Crystal record: Zn2NCl (R-3m)

The starting structure is that of MgS (Fm-3m), with S replaced by equal parts of N and Cl and Mg replaced by Zn in one ordered arrangement.

VASP relaxed the cell in PBE, with PBE PAW potentials (N, Cl, Zn), a 520 eV cutoff, Gaussian smearing of 0.1 eV. That geometry also served for the hybrid HSE06 (our DFT code) and r2SCAN (our DFT code). A copy was also relaxed with the machine-learned potential PET-OMAD-S.

Computing times, on virtual CPUs of a shared Intel Xeon (Granite Rapids) server
Method | k-points | One run
PBE (VASP) | 14×14×14 | not given
r2SCAN (our DFT code) | 14×14×14 | 2.9 min on 1 CPU
HSE06 (our DFT code) | 8×8×8 | 2.4 min on 2 CPUs
PET-OMAD-S | n/a | under 1 s on 1 CPU
One run is the wall time to compute the 4-atom cell from scratch, at fixed geometry with those k-points, plus any analysis of its bands, orbitals and charges, which differs between methods.

A machine-learned potential finds that this structure, once disturbed, distorts and gains at least 59 meV per atom.

The crystal is trigonal (R-3m). Its primitive cell in POSCAR format:
Zn2NCl
1.0
-3.3133 0 0
1.6566 -2.8694 0
1.6566 0.9565 5.8857
N Cl Zn
1 1 2
Direct
0 0 0
0 0.5 0.5
0.5557 0.2779 0.8336
0.4443 0.7221 0.1664

Zn has 3 Cl at 2.74 and 3 N at 2.15 Å.

At 0 K, PET-OMAD-S finds it unstable, with imaginary vibration at the zone centre (down to 44i cm⁻¹).

Property | Method and value
Band gap (eV) | PBE gives 0.23, HSE06 gives 1.42, r2SCAN gives 0.71
Formation energy (eV/atom) | PBE gives −0.180, PET-OMAD-S gives −0.285
Volume per atom (Å³) | PBE gives 13.99, PET-OMAD-S gives 13.24
Bulk modulus (GPa) | PET-OMAD-S gives 106
Harmonic-mean electron mass (m_e) | r2SCAN gives 0.110

The PBE gap is so narrow that the bands may be crossed or inverted.

A sample of this composition has been made, with a cell that fits Pna21 (quoted by Li et al., 2016).